Relaxed structures from a DFT study of Zn on Nb's site in LiNbO3 (R3c)

They can include metastable forms and reference structures, such as a clean host or a free molecule. Learned potentials proposed many of the starting structures, and made any amorphous part.

A periodic cell (Li16Nb15O48Zn, charge -1, net moment 2 μB), relaxed in HSE06:
80
Lattice="-5.1376 -8.8986 0 -10.2753 0 0 -5.1376 -2.9662 -9.2559" pbc="T T T"
Li -15.425 -11.839 -9.249
Li -5.155 -2.956 -9.159
Nb -12.852 -10.405 -8.556
Nb -17.991 -10.37 -8.525
Nb -15.385 -5.921 -8.532
Nb -10.288 -5.922 -8.548
O -14.506 -10.604 -7.674
O -9.331 -10.507 -7.712
O -12.193 -8.877 -7.67
O -17.329 -8.828 -7.663
O -14.393 -7.271 -7.664
O -9.249 -7.214 -7.667
O -11.896 -6.159 -7.652
O -14.699 -4.447 -7.746
O -9.644 -4.401 -7.68
O -6.765 -2.816 -7.739
O -6.748 -6.105 -7.626
O -11.848 -2.789 -7.647
Li -15.407 -8.922 -6.978
Li -10.231 -8.877 -7.012
Li -7.728 -4.389 -7.007
Li -12.88 -4.4 -6.895
Zn -5.057 -2.983 -6.408
Nb -12.859 -7.454 -6.248
Nb -7.689 -7.414 -6.238
Nb -10.276 -2.97 -6.228
O -13.855 -8.756 -5.355
O -8.708 -8.704 -5.363
O -11.197 -7.728 -5.371
O -11.229 -4.303 -5.354
O -8.624 -3.195 -5.367
O -16.049 -10.353 -5.338
O -11.001 -10.352 -5.269
O -16.337 -7.64 -5.339
O -13.439 -5.96 -5.328
O -8.282 -5.862 -5.348
O -6.085 -4.401 -5.288
O -13.67 -3.253 -5.299
Li -2.642 -1.521 -4.68
Li -15.338 -5.984 -4.598
Li -10.355 -5.907 -4.565
Li -7.755 -1.542 -4.621
Nb -12.901 -4.352 -3.978
Nb -15.43 -8.908 -3.914
Nb -10.275 -8.848 -3.883
Nb -7.738 -4.465 -3.883
O -9.609 -7.339 -3.052
O -11.792 -5.746 -3.058
O -7.028 -2.918 -3.097
O -4.159 -1.321 -3.078
O -11.901 -9.069 -2.987
O -6.776 -9.106 -3.03
O -14.789 -7.382 -3.044
O -6.743 -5.759 -2.982
O -4.221 -4.688 -3.033
O -9.36 -4.618 -3.024
O -12.198 -2.909 -3
O -9.262 -1.313 -3.04
Li -7.731 -7.383 -2.252
Li -12.827 -7.342 -2.339
Li -10.291 -2.962 -2.287
Li -5.135 -2.969 -2.333
Nb -10.346 -5.905 -1.616
Nb -5.141 -5.933 -1.597
Nb -7.717 -1.463 -1.6
Nb -2.56 -1.487 -1.606
O -8.371 -8.858 -0.766
O -8.679 -6.146 -0.751
O -8.703 -2.81 -0.765
O -13.485 -8.873 -0.703
O -11.298 -7.246 -0.736
O -6.146 -7.247 -0.737
O -13.774 -6.141 -0.735
O -10.936 -4.389 -0.716
O -5.77 -4.413 -0.711
O -3.582 -2.789 -0.735
O -11.222 -1.687 -0.71
O -6.08 -1.703 -0.721
Li -7.724 -4.496 -0.031
Li -2.569 -4.429 -0.011

A periodic cell (Li16Nb15O48Zn, charge -2, net moment 1 μB), relaxed in HSE06:
80
Lattice="-5.1376 -8.8986 0 -10.2753 0 0 -5.1376 -2.9662 -9.2559" pbc="T T T"
Li -5.129 -2.939 -9.102
Nb -17.979 -10.362 -8.554
Nb -12.851 -10.407 -8.547
Nb -15.402 -5.93 -8.528
Nb -10.273 -5.917 -8.533
O -14.505 -10.593 -7.672
O -9.312 -10.546 -7.726
O -12.192 -8.883 -7.653
O -17.332 -8.837 -7.666
O -14.404 -7.277 -7.661
O -9.268 -7.245 -7.672
O -11.898 -6.162 -7.65
O -14.716 -4.459 -7.719
O -9.625 -4.418 -7.654
O -11.825 -2.789 -7.68
O -6.763 -2.817 -7.736
O -6.769 -6.143 -7.643
Li -10.238 -8.979 -6.987
Li -15.428 -8.913 -6.972
Li -12.888 -4.357 -6.899
Li -7.593 -4.416 -6.895
Zn -5.104 -3.062 -6.327
Nb -12.858 -7.438 -6.241
Nb -7.729 -7.415 -6.223
Nb -10.278 -2.961 -6.231
O -8.72 -8.753 -5.365
O -13.865 -8.746 -5.352
O -11.213 -7.709 -5.351
O -11.25 -4.291 -5.372
O -16.068 -10.341 -5.347
O -11.039 -10.302 -5.303
O -16.362 -7.626 -5.331
O -13.473 -5.952 -5.334
O -8.393 -5.933 -5.34
O -6.249 -4.358 -5.299
O -13.672 -3.245 -5.296
O -8.666 -3.154 -5.329
Li -5.155 -5.893 -4.671
Li -2.626 -1.527 -4.715
Li -10.283 -5.864 -4.561
Li -7.772 -1.498 -4.602
Nb -12.906 -4.351 -3.974
Nb -7.586 -4.43 -3.976
Nb -15.431 -8.886 -3.914
Nb -10.275 -8.866 -3.879
O -11.805 -5.736 -3.083
O -9.331 -4.676 -3.054
O -4.17 -1.34 -3.062
O -11.904 -9.075 -2.983
O -6.783 -9.1 -3.028
O -14.778 -7.384 -3.032
O -9.596 -7.378 -3.039
O -6.709 -5.773 -2.987
O -4.217 -4.67 -3.023
O -12.19 -2.908 -2.995
O -7.061 -2.892 -3.026
O -9.278 -1.302 -3.038
Li -10.241 -3.005 -2.364
Li -7.722 -7.375 -2.276
Li -12.791 -7.326 -2.319
Li -5.141 -2.968 -2.307
Nb -10.284 -5.852 -1.672
Nb -5.146 -5.926 -1.6
Nb -7.716 -1.474 -1.593
Nb -2.552 -1.483 -1.6
O -8.373 -8.852 -0.764
O -11.291 -7.201 -0.773
O -13.483 -8.862 -0.718
O -6.139 -7.241 -0.723
O -13.774 -6.123 -0.737
O -8.661 -6.137 -0.736
O -10.925 -4.365 -0.739
O -5.773 -4.403 -0.717
O -8.709 -2.804 -0.739
O -3.578 -2.785 -0.725
O -11.228 -1.669 -0.69
O -6.081 -1.693 -0.699
Li -10.305 -8.83 -0.029
Li -7.717 -4.481 -0.033
Li -12.828 -4.442 -0.008

A periodic cell (Li16Nb15O48Zn, charge -3), relaxed in HSE06:
80
Lattice="-5.1376 -8.8986 0 -10.2753 0 0 -5.1376 -2.9662 -9.2559" pbc="T T T"
Li -5.141 -2.967 -9.064
Nb -17.984 -10.37 -8.55
Nb -12.854 -10.383 -8.552
Nb -15.402 -5.938 -8.55
Nb -10.274 -5.93 -8.52
O -14.506 -10.585 -7.675
O -9.305 -10.539 -7.716
O -17.323 -8.842 -7.674
O -12.218 -8.842 -7.675
O -14.412 -7.273 -7.67
O -6.785 -6.163 -7.68
O -11.914 -6.119 -7.654
O -14.752 -4.468 -7.721
O -9.613 -4.424 -7.651
O -11.823 -2.792 -7.675
O -6.768 -2.784 -7.721
O -9.302 -7.26 -7.649
Li -15.413 -8.903 -6.983
Li -10.313 -9.033 -6.908
Li -12.935 -4.356 -6.912
Li -7.565 -4.423 -6.916
Nb -12.842 -7.404 -6.227
Nb -7.719 -7.417 -6.227
Nb -10.272 -2.974 -6.227
Zn -5.138 -2.969 -6.225
O -8.377 -5.928 -5.358
O -11.228 -4.293 -5.357
O -16.055 -10.342 -5.346
O -10.925 -10.199 -5.296
O -13.845 -8.735 -5.347
O -8.67 -8.741 -5.34
O -16.346 -7.622 -5.338
O -11.226 -7.579 -5.348
O -13.513 -5.921 -5.341
O -6.258 -4.362 -5.3
O -13.643 -3.236 -5.298
O -8.65 -3.134 -5.332
Li -12.795 -10.384 -4.686
Li -5.16 -5.884 -4.681
Li -12.874 -1.522 -4.681
Li -10.273 -5.933 -4.569
Nb -10.327 -9.001 -3.965
Nb -7.591 -4.438 -3.968
Nb -12.908 -4.35 -3.971
Nb -15.413 -8.896 -3.914
O -9.657 -7.379 -3.076
O -11.834 -5.737 -3.074
O -9.328 -4.682 -3.08
O -11.942 -9.1 -2.99
O -6.77 -9.098 -3.028
O -14.764 -7.39 -3.025
O -6.698 -5.787 -2.991
O -4.225 -4.659 -3.015
O -12.187 -2.908 -2.991
O -7.053 -2.913 -3.008
O -9.294 -1.315 -3.023
O -4.136 -1.336 -3.011
Li -12.79 -7.354 -2.333
Li -7.785 -7.395 -2.336
Li -10.25 -3.048 -2.337
Li -5.136 -2.969 -2.317
Nb -10.278 -5.937 -1.726
Nb -5.149 -5.936 -1.599
Nb -7.708 -1.472 -1.598
Nb -2.564 -1.483 -1.597
O -11.297 -7.227 -0.773
O -8.645 -6.171 -0.769
O -10.88 -4.401 -0.773
O -13.492 -8.874 -0.702
O -8.367 -8.865 -0.739
O -6.121 -7.249 -0.709
O -13.772 -6.124 -0.736
O -5.777 -4.412 -0.707
O -8.695 -2.81 -0.739
O -3.57 -2.798 -0.708
O -11.222 -1.677 -0.7
O -6.075 -1.691 -0.7
Li -10.3 -8.838 -0.036
Li -12.78 -4.459 -0.041
Li -7.743 -4.496 -0.041

A periodic cell (Li16Nb15O48Zn, charge -4, net moment 1 μB), relaxed in HSE06:
80
Lattice="-5.1376 -8.8986 0 -10.2753 0 0 -5.1376 -2.9662 -9.2559" pbc="T T T"
Li -5.141 -2.955 -9.062
Nb -12.839 -10.425 -8.59
Nb -10.257 -5.972 -8.581
Nb -15.405 -5.933 -8.553
Nb -17.981 -10.361 -8.55
O -14.507 -10.576 -7.656
O -9.303 -10.532 -7.718
O -17.311 -8.844 -7.668
O -14.424 -7.267 -7.67
O -9.287 -7.274 -7.651
O -6.786 -6.158 -7.679
O -14.746 -4.465 -7.723
O -11.834 -2.791 -7.675
O -6.757 -2.802 -7.709
O -12.257 -8.858 -7.636
O -11.918 -6.111 -7.639
O -9.649 -4.433 -7.614
Li -15.396 -8.905 -6.978
Li -10.334 -9.04 -6.92
Li -12.926 -4.354 -6.92
Li -7.583 -4.432 -6.917
Nb -12.797 -7.388 -6.282
Nb -10.234 -2.989 -6.273
Nb -7.73 -7.419 -6.229
Zn -5.151 -2.97 -6.219
O -8.384 -5.929 -5.356
O -16.054 -10.344 -5.337
O -10.933 -10.197 -5.296
O -13.854 -8.677 -5.306
O -8.665 -8.75 -5.336
O -16.356 -7.616 -5.342
O -11.207 -7.577 -5.349
O -13.514 -5.909 -5.329
O -6.255 -4.379 -5.297
O -11.234 -4.25 -5.315
O -13.664 -3.222 -5.301
O -8.632 -3.134 -5.33
Li -12.806 -10.362 -4.702
Li -5.154 -5.907 -4.689
Li -12.859 -1.532 -4.688
Li -10.278 -5.915 -4.573
Nb -10.332 -8.995 -3.967
Nb -15.393 -8.935 -3.972
Nb -12.912 -4.387 -4.022
Nb -7.59 -4.433 -3.963
O -9.652 -7.378 -3.076
O -11.833 -5.75 -3.067
O -9.33 -4.676 -3.08
O -11.945 -9.094 -2.99
O -6.776 -9.095 -3.014
O -14.808 -7.406 -2.979
O -6.715 -5.786 -2.985
O -4.231 -4.648 -2.995
O -12.228 -2.926 -2.964
O -7.04 -2.915 -3.004
O -9.28 -1.333 -3.026
O -4.15 -1.327 -3.009
Li -10.271 -3.053 -2.354
Li -12.807 -7.361 -2.343
Li -7.775 -7.404 -2.33
Li -5.118 -2.969 -2.303
Nb -10.284 -5.938 -1.722
Nb -2.517 -1.469 -1.654
Nb -5.108 -5.947 -1.647
Nb -7.72 -1.474 -1.599
O -11.29 -7.239 -0.769
O -8.657 -6.158 -0.769
O -10.891 -4.402 -0.772
O -13.497 -8.876 -0.7
O -8.369 -8.854 -0.725
O -6.131 -7.201 -0.656
O -13.751 -6.125 -0.734
O -5.776 -4.407 -0.688
O -8.69 -2.821 -0.736
O -3.58 -2.743 -0.672
O -11.2 -1.679 -0.705
O -6.085 -1.682 -0.704
Li -12.789 -4.435 -0.053
Li -10.287 -8.857 -0.037
Li -7.725 -4.511 -0.042

A periodic cell (Li16Nb15O48Zn, charge -5), relaxed in HSE06:
80
Lattice="-5.1376 -8.8986 0 -10.2753 0 0 -5.1376 -2.9662 -9.2559" pbc="T T T"
Li -5.135 -2.939 -9.068
Nb -12.813 -10.441 -8.623
Nb -10.237 -5.985 -8.62
Nb -15.402 -5.925 -8.551
Nb -17.977 -10.346 -8.543
O -14.507 -10.577 -7.655
O -9.305 -10.511 -7.715
O -17.294 -8.837 -7.658
O -14.436 -7.263 -7.664
O -9.266 -7.276 -7.651
O -6.783 -6.144 -7.671
O -14.727 -4.458 -7.724
O -11.847 -2.785 -7.666
O -6.738 -2.811 -7.702
O -12.273 -8.855 -7.607
O -11.918 -6.113 -7.642
O -9.67 -4.436 -7.579
Li -15.373 -8.916 -6.977
Li -10.34 -9.026 -6.924
Li -12.904 -4.369 -6.931
Li -7.586 -4.425 -6.91
Nb -12.767 -7.384 -6.316
Nb -10.197 -2.978 -6.31
Nb -7.728 -7.409 -6.226
Zn -5.156 -2.96 -6.23
O -16.047 -10.32 -5.339
O -10.943 -10.19 -5.295
O -8.657 -8.745 -5.33
O -13.85 -8.643 -5.277
O -16.358 -7.59 -5.333
O -11.187 -7.565 -5.343
O -13.504 -5.881 -5.346
O -8.386 -5.921 -5.349
O -6.24 -4.383 -5.294
O -11.236 -4.203 -5.274
O -13.684 -3.182 -5.296
O -8.609 -3.127 -5.329
Li -12.812 -10.343 -4.706
Li -15.403 -5.903 -4.7
Li -12.83 -1.527 -4.688
Li -10.279 -5.886 -4.57
Nb -12.897 -4.391 -4.077
Nb -10.332 -8.987 -3.971
Nb -15.375 -8.948 -4.008
Nb -7.582 -4.417 -3.962
O -9.639 -7.37 -3.07
O -11.823 -5.752 -3.059
O -9.327 -4.659 -3.079
O -11.941 -9.075 -2.983
O -6.779 -9.095 -3.014
O -14.827 -7.408 -2.951
O -6.732 -5.775 -2.974
O -4.229 -4.654 -2.994
O -7.022 -2.907 -2.998
O -9.263 -1.335 -3.027
O -4.164 -1.313 -3.001
O -12.247 -2.925 -2.94
Li -10.283 -3.048 -2.367
Li -12.808 -7.352 -2.344
Li -7.76 -7.41 -2.324
Li -5.091 -2.979 -2.308
Nb -10.285 -5.93 -1.723
Nb -5.074 -5.937 -1.685
Nb -2.486 -1.463 -1.689
Nb -7.72 -1.466 -1.595
O -11.279 -7.239 -0.758
O -8.659 -6.133 -0.762
O -10.894 -4.391 -0.767
O -13.498 -8.869 -0.694
O -8.364 -8.828 -0.731
O -13.726 -6.12 -0.732
O -5.77 -4.385 -0.691
O -8.678 -2.821 -0.732
O -11.179 -1.676 -0.704
O -6.087 -1.656 -0.698
O -6.133 -7.164 -0.625
O -3.58 -2.709 -0.646
Li -12.792 -4.413 -0.062
Li -10.259 -8.854 -0.043
Li -7.694 -4.515 -0.042

A periodic cell (Li16Nb15O48Zn, charge -2, net moment 1 μB), relaxed in HSE06:
80
Lattice="-5.1376 -8.8986 0 -10.2753 0 0 -5.1376 -2.9662 -9.2559" pbc="T T T"
Li -5.136 -2.945 -9.101
Nb -17.981 -10.366 -8.555
Nb -12.853 -10.405 -8.552
Nb -15.399 -5.929 -8.531
Nb -10.275 -5.912 -8.532
O -14.505 -10.591 -7.672
O -9.314 -10.535 -7.727
O -12.192 -8.876 -7.66
O -17.327 -8.839 -7.668
O -14.404 -7.28 -7.663
O -9.274 -7.246 -7.671
O -14.715 -4.459 -7.723
O -9.617 -4.419 -7.652
O -11.825 -2.791 -7.68
O -6.764 -2.817 -7.744
O -11.897 -6.153 -7.644
O -6.769 -6.151 -7.646
Li -15.425 -8.916 -6.977
Li -10.235 -8.93 -7.042
Li -12.892 -4.362 -6.91
Li -7.59 -4.419 -6.908
Zn -5.105 -3.05 -6.318
Nb -12.86 -7.44 -6.243
Nb -7.724 -7.418 -6.227
Nb -10.279 -2.963 -6.23
O -8.723 -8.759 -5.369
O -13.863 -8.748 -5.352
O -11.21 -7.715 -5.356
O -11.241 -4.295 -5.368
O -16.066 -10.342 -5.344
O -11.039 -10.33 -5.287
O -16.361 -7.628 -5.33
O -13.475 -5.957 -5.334
O -8.389 -5.941 -5.339
O -6.248 -4.364 -5.305
O -13.663 -3.246 -5.301
O -8.665 -3.15 -5.326
Li -5.152 -5.891 -4.672
Li -12.896 -1.525 -4.714
Li -10.285 -5.881 -4.577
Li -7.777 -1.497 -4.62
Nb -12.901 -4.352 -3.978
Nb -7.583 -4.432 -3.978
Nb -15.43 -8.886 -3.913
Nb -10.267 -8.866 -3.886
O -11.8 -5.745 -3.085
O -9.328 -4.677 -3.058
O -4.169 -1.343 -3.065
O -11.899 -9.079 -2.991
O -6.784 -9.1 -3.03
O -14.771 -7.388 -3.03
O -9.592 -7.379 -3.043
O -6.702 -5.775 -2.988
O -4.212 -4.67 -3.021
O -12.188 -2.909 -2.992
O -7.055 -2.898 -3.022
O -9.28 -1.304 -3.033
Li -10.24 -3.009 -2.367
Li -7.722 -7.371 -2.276
Li -12.788 -7.338 -2.332
Li -5.136 -2.972 -2.313
Nb -10.287 -5.856 -1.675
Nb -5.143 -5.927 -1.601
Nb -7.711 -1.475 -1.597
Nb -2.553 -1.484 -1.602
O -8.376 -8.852 -0.766
O -11.286 -7.208 -0.777
O -13.479 -8.865 -0.718
O -6.135 -7.241 -0.723
O -13.768 -6.12 -0.736
O -8.656 -6.141 -0.744
O -10.922 -4.367 -0.74
O -5.771 -4.405 -0.714
O -8.706 -2.808 -0.74
O -3.578 -2.787 -0.725
O -11.228 -1.674 -0.69
O -6.078 -1.691 -0.698
Li -10.302 -8.83 -0.037
Li -7.717 -4.489 -0.041
Li -12.825 -4.441 -0.012

A periodic cell (Li16Nb15O48Zn, charge -1), relaxed in HSE06:
80
Lattice="-5.1376 -8.8986 0 -10.2753 0 0 -5.1376 -2.9662 -9.2559" pbc="T T T"
Li -12.875 -7.428 -9.252
Li -10.291 -2.97 -9.23
Nb -15.375 -5.92 -8.596
Nb -18.002 -10.378 -8.512
Nb -12.855 -10.402 -8.55
Nb -10.27 -5.952 -8.546
O -14.742 -4.425 -7.814
O -14.525 -10.611 -7.666
O -9.315 -10.471 -7.654
O -17.296 -8.837 -7.65
O -14.386 -7.254 -7.685
O -11.919 -6.157 -7.668
O -6.757 -6.151 -7.724
O -6.844 -2.882 -7.732
O -12.213 -8.901 -7.629
O -9.265 -7.209 -7.607
O -9.673 -4.426 -7.63
O -11.875 -2.806 -7.612
Li -12.878 -4.494 -7.109
Li -7.756 -4.5 -7.07
Li -15.377 -8.898 -6.971
Li -10.266 -8.877 -6.905
Zn -5.291 -2.761 -6.522
Nb -7.612 -7.411 -6.271
Nb -12.842 -7.424 -6.248
Nb -10.277 -2.957 -6.221
O -11.202 -7.51 -5.364
O -8.089 -5.76 -5.399
O -8.617 -3.186 -5.361
O -16.048 -10.348 -5.331
O -10.956 -10.115 -5.293
O -13.827 -8.735 -5.344
O -8.652 -8.612 -5.323
O -16.285 -7.646 -5.346
O -13.488 -5.915 -5.342
O -11.376 -4.222 -5.346
O -5.575 -4.276 -5.098
O -4.297 -3.532 -4.944
Li -12.814 -10.397 -4.678
Li -15.347 -6.06 -4.566
Li -10.21 -5.945 -4.627
Li -7.645 -10.17 -4.496
Nb -10.373 -8.923 -3.998
Nb -15.376 -8.919 -3.885
Nb -12.89 -4.541 -3.909
Nb -7.689 -4.443 -3.885
Li -5.048 -3.006 -3.187
O -12.359 -2.907 -3.163
O -9.66 -7.263 -3.088
O -9.296 -4.619 -3.061
O -7.02 -2.881 -3.08
O -4.13 -1.245 -3.062
O -6.764 -9.111 -3.043
O -11.934 -9.05 -2.964
O -14.777 -7.415 -2.991
O -11.881 -5.775 -2.999
O -6.709 -5.752 -2.969
O -9.267 -1.34 -3.023
O -4.158 -4.807 -2.857
Li -7.743 -7.43 -2.374
Li -10.295 -2.989 -2.296
Li -12.868 -7.42 -2.246
Nb -10.252 -6.02 -1.618
Nb -7.653 -1.478 -1.597
Nb -2.638 -1.497 -1.61
Nb -5.158 -5.938 -1.518
O -10.874 -4.425 -0.815
O -8.67 -2.814 -0.766
O -11.235 -1.737 -0.808
O -13.459 -8.869 -0.69
O -8.4 -8.881 -0.743
O -11.252 -7.264 -0.69
O -6.148 -7.316 -0.692
O -13.768 -6.17 -0.673
O -8.618 -6.16 -0.725
O -3.563 -2.814 -0.686
O -6.075 -1.679 -0.658
O -5.811 -4.48 -0.601
Li -12.768 -4.456 -0.068
Li -10.286 -0.077 -0.043

A periodic cell (Li16Nb15O48Zn, charge +2, net moment 1 μB), relaxed in DD-RSH-CAM:
80
Lattice="-5.1376 -8.8986 0 -10.2753 0 0 -5.1376 -2.9662 -9.2559" pbc="T T T"
Nb -10.246 -5.94 -8.556
Nb -12.901 -10.398 -8.54
Nb -17.984 -10.344 -8.523
Nb -15.341 -5.965 -8.539
O -6.993 -2.94 -7.771
O -14.544 -10.6 -7.654
O -17.318 -8.817 -7.65
O -14.352 -7.293 -7.652
O -11.853 -6.265 -7.656
O -14.558 -4.574 -7.677
O -9.293 -10.4 -7.641
O -12.187 -8.962 -7.602
O -9.198 -7.173 -7.638
O -6.689 -6.116 -7.636
O -9.74 -4.41 -7.637
O -11.899 -2.77 -7.62
Zn -5.213 -3.002 -7.269
Li -12.705 -4.578 -7.099
Li -15.399 -8.898 -7.009
Li -10.207 -8.787 -7.044
Li -7.856 -4.497 -7.045
Nb -12.834 -7.469 -6.25
Nb -7.618 -7.406 -6.248
Nb -10.321 -2.915 -6.236
O -11.176 -7.776 -5.358
O -8.189 -5.8 -5.375
O -11.427 -4.212 -5.362
O -16.057 -10.322 -5.325
O -13.828 -8.751 -5.335
O -8.672 -8.628 -5.32
O -16.297 -7.608 -5.33
O -13.377 -5.931 -5.329
O -5.831 -3.922 -5.265
O -8.73 -3.224 -5.317
O -5.724 -1.762 -5.205
Li -10.21 -5.97 -4.899
O -5.287 -2.875 -4.702
Li -15.302 -5.936 -4.545
Li -7.83 -1.536 -4.54
Li -7.586 -10.14 -4.447
Nb -15.368 -8.874 -3.952
Nb -10.203 -8.791 -3.852
Nb -7.838 -4.473 -3.851
Nb -12.705 -4.621 -3.822
O -6.688 -5.683 -3.054
O -4.148 -4.733 -3.099
O -12.269 -2.985 -3.083
O -7.166 -2.918 -3.051
O -4.045 -1.265 -3.087
O -11.82 -9.143 -3.023
O -6.69 -9.138 -3.002
O -14.786 -7.4 -2.989
O -9.575 -7.335 -2.988
O -9.402 -4.673 -2.989
O -9.258 -1.245 -2.992
O -11.793 -5.881 -2.948
Li -7.62 -7.417 -2.298
Li -5.092 -2.986 -2.326
Li -10.296 -2.912 -2.284
Li -12.844 -7.508 -2.245
Nb -5.115 -5.915 -1.594
Nb -7.673 -1.511 -1.589
Nb -2.581 -1.483 -1.593
Nb -10.251 -5.96 -1.496
Li -15.401 -8.908 -1.032
O -8.361 -8.861 -0.787
O -6.135 -7.221 -0.759
O -11.201 -1.737 -0.766
O -13.435 -8.857 -0.747
O -11.245 -7.258 -0.666
O -13.76 -6.139 -0.732
O -8.608 -6.139 -0.688
O -10.895 -4.441 -0.69
O -5.724 -4.401 -0.727
O -8.686 -2.813 -0.747
O -3.573 -2.787 -0.717
O -6.063 -1.728 -0.704
Li -12.821 -4.433 -0.001
Li -7.649 -4.442 -0.018
Li -5.162 -0.029 -0.002

A periodic cell (Li16Nb15O48Zn, charge +1), relaxed in DD-RSH-CAM:
80
Lattice="-5.1376 -8.8986 0 -10.2753 0 0 -5.1376 -2.9662 -9.2559" pbc="T T T"
Nb -12.88 -10.392 -8.557
Nb -10.239 -5.941 -8.568
Nb -17.991 -10.355 -8.534
Nb -15.357 -5.924 -8.539
O -6.9 -2.928 -7.848
O -14.517 -10.61 -7.665
O -9.315 -10.466 -7.693
O -17.323 -8.826 -7.657
O -14.36 -7.26 -7.654
O -9.211 -7.187 -7.652
O -11.863 -6.246 -7.678
O -14.646 -4.485 -7.698
O -9.72 -4.414 -7.652
O -12.195 -8.949 -7.602
O -6.706 -6.129 -7.649
O -11.886 -2.772 -7.632
Li -12.735 -4.557 -7.136
Li -7.821 -4.483 -7.057
Li -15.397 -8.895 -6.981
Li -10.199 -8.827 -7.021
Zn -5.265 -2.951 -6.883
Nb -12.838 -7.453 -6.259
Nb -7.623 -7.415 -6.252
Nb -10.307 -2.919 -6.242
O -11.192 -7.765 -5.363
O -13.393 -5.889 -5.358
O -8.179 -5.815 -5.38
O -11.423 -4.203 -5.37
O -16.037 -10.319 -5.34
O -13.83 -8.723 -5.345
O -8.685 -8.652 -5.347
O -16.309 -7.624 -5.335
O -8.72 -3.223 -5.331
O -5.967 -3.991 -5.153
O -5.729 -1.739 -5.169
Li -10.162 -5.981 -4.744
Li -15.342 -5.894 -4.596
O -5.2 -2.936 -4.628
Li -7.719 -1.556 -4.588
Li -7.584 -10.14 -4.479
Nb -15.353 -8.883 -3.915
Nb -10.239 -8.847 -3.884
Nb -7.764 -4.465 -3.875
Nb -12.718 -4.612 -3.849
O -4.14 -4.747 -3.086
O -12.277 -2.975 -3.102
O -4.052 -1.262 -3.074
O -11.84 -9.133 -3.001
O -6.709 -9.139 -3.037
O -14.764 -7.387 -3.012
O -9.604 -7.363 -3.022
O -11.794 -5.869 -2.976
O -6.688 -5.717 -3.032
O -9.382 -4.697 -3.029
O -7.169 -2.934 -3
O -9.239 -1.277 -3.022
Li -5.118 -2.986 -2.534
Li -7.636 -7.434 -2.33
Li -10.274 -2.94 -2.307
Li -12.836 -7.496 -2.242
Nb -5.11 -5.924 -1.601
Nb -7.678 -1.498 -1.588
Nb -2.579 -1.484 -1.608
Nb -10.235 -5.952 -1.529
O -8.357 -8.86 -0.797
O -6.133 -7.223 -0.753
O -11.202 -1.745 -0.771
O -13.443 -8.85 -0.738
O -11.239 -7.247 -0.69
O -13.752 -6.144 -0.736
O -8.596 -6.143 -0.706
O -10.879 -4.44 -0.708
O -5.723 -4.413 -0.729
O -8.696 -2.798 -0.728
O -3.558 -2.783 -0.716
O -6.075 -1.712 -0.695
Li -15.426 -8.908 -0.402
Li -12.804 -4.44 -0.006
Li -7.657 -4.427 -0.03
Li -5.157 -0.018 -0.012

A periodic cell (Li16Nb15O48Zn, net moment 1 μB), relaxed in DD-RSH-CAM:
80
Lattice="-5.1376 -8.8986 0 -10.2753 0 0 -5.1376 -2.9662 -9.2559" pbc="T T T"
Li -17.973 -7.424 -9.252
Nb -18.008 -10.356 -8.584
Nb -15.389 -5.974 -8.552
Nb -12.877 -10.398 -8.513
Nb -10.255 -5.926 -8.549
O -9.345 -10.587 -7.831
O -14.626 -4.525 -7.752
O -17.384 -8.848 -7.66
O -14.383 -7.275 -7.657
O -9.253 -7.235 -7.68
O -11.88 -6.228 -7.667
O -6.872 -2.863 -7.722
O -11.859 -2.775 -7.702
O -14.528 -10.586 -7.643
O -12.191 -8.922 -7.593
O -6.732 -6.154 -7.638
O -9.72 -4.427 -7.623
Li -10.21 -8.9 -7.178
Li -12.759 -4.526 -7.131
Li -15.443 -8.882 -6.971
Li -7.783 -4.473 -6.906
Zn -5.34 -3.302 -6.648
Nb -10.354 -2.897 -6.255
Nb -12.837 -7.443 -6.225
Nb -7.706 -7.408 -6.236
O -13.436 -5.89 -5.356
O -8.412 -5.934 -5.368
O -11.528 -4.134 -5.386
O -16.074 -10.297 -5.347
O -13.867 -8.715 -5.337
O -8.713 -8.681 -5.314
O -11.23 -7.756 -5.32
O -16.369 -7.624 -5.327
O -6.316 -4.399 -5.319
O -8.796 -3.206 -5.317
O -4.003 -2.477 -5.187
O -5.135 -1.839 -5.148
Li -5.146 -5.866 -4.683
Li -10.187 -5.864 -4.592
Li -7.623 -10.228 -4.501
Li -7.962 -1.529 -4.484
Nb -7.61 -4.481 -3.998
Nb -15.41 -8.849 -3.911
Nb -10.184 -8.825 -3.852
Nb -12.777 -4.551 -3.847
O -11.848 -9.217 -3.126
O -9.385 -4.751 -3.062
O -4.21 -4.655 -3.116
O -7.119 -2.931 -3.069
O -9.268 -1.28 -3.06
O -6.741 -9.132 -3.015
O -14.783 -7.367 -3.025
O -9.587 -7.373 -2.967
O -11.835 -5.822 -3.021
O -6.716 -5.768 -2.986
O -12.26 -2.965 -3.025
O -4.086 -1.223 -2.922
Li -10.235 -2.994 -2.398
Li -5.121 -2.954 -2.374
Li -7.643 -7.412 -2.26
Li -12.799 -7.462 -2.247
Nb -10.183 -5.871 -1.582
Nb -5.153 -5.925 -1.612
Nb -7.689 -1.525 -1.627
Nb -2.55 -1.47 -1.552
O -13.408 -8.859 -0.814
O -11.252 -7.192 -0.772
O -13.774 -6.126 -0.771
O -8.687 -2.813 -0.764
O -8.321 -8.836 -0.725
O -6.136 -7.204 -0.707
O -8.612 -6.118 -0.668
O -10.897 -4.392 -0.723
O -5.732 -4.401 -0.733
O -3.55 -2.768 -0.673
O -11.191 -1.696 -0.706
O -6.077 -1.731 -0.72
Li -15.342 -8.871 -0.106
Li -10.333 -8.851 -0.057
Li -7.655 -4.435 -0.009
